CdLaYO4 (I4mm)

CdLaYO4 was modelled from MgLaLuO4 (I4mm; itself made from MgLa2O4 by substitution) by replacing Lu by Y, then replacing Mg by Cd.

PBE: plane-wave DFT (VASP), gave the structure
SevenNet-0: machine-learned potential, relaxed for itself
r2SCAN: meta-GGA DFT (VASP), at the PBE geometry

Computing times, on virtual CPUs of a shared server
Method | k-points | One run
PBE (VASP) | 10×10×10 | 2.2 min on 2 CPUs
r2SCAN (VASP) | 10×10×10 | 4.9 min on 2 CPUs
SevenNet-0 | n/a | under 1 s on 1 CPU
One run is the wall time to compute the 7-atom cell from scratch, at fixed geometry with those k-points, plus any analysis of its bands, orbitals and charges, which differs between methods.

A machine-learned potential finds that this structure, once disturbed, distorts and gains at least 366 meV per atom.

The crystal is tetragonal (I4mm). Its primitive cell in POSCAR format:
CdLaYO4
1.0
0 -4.1306 0
-4.1306 0 0
2.0653 -2.0653 -6.3703
O Cd La Y
4 1 1 1
Direct
0.5294 0.9706 0.9413
0.0294 0.4706 0.9413
0.8005 0.1995 0.3989
0.19 0.81 0.6199
0.9809 0.0191 0.0382
0.3453 0.6547 0.3094
0.6245 0.3755 0.751

Y has 5 O at 2.24 to 2.39 Å; Cd has 6 O at 2.16 to 2.66 Å.

Property | PBE | SevenNet-0 | r2SCAN
Band gap (eV) | 0.91 | n/a | 1.16
Formation energy (eV/atom) | −2.380 | n/a | n/a
Volume per atom (Å³) | 15.53 | 15.35 | n/a
Harmonic-mean electron mass (m_e) | 0.683 | n/a | 0.674
Harmonic-mean hole mass (m_e) | 1.18 | n/a | 1.20

In PBE the gap is indirect; the valence edge is mainly O p and Cd d; the conduction edge is mainly La d. In GPAW, PBE gives a band gap of 0.82 eV.

At 0 K, SevenNet-0 finds it unstable, with imaginary vibration at the zone centre (down to 160i cm⁻¹).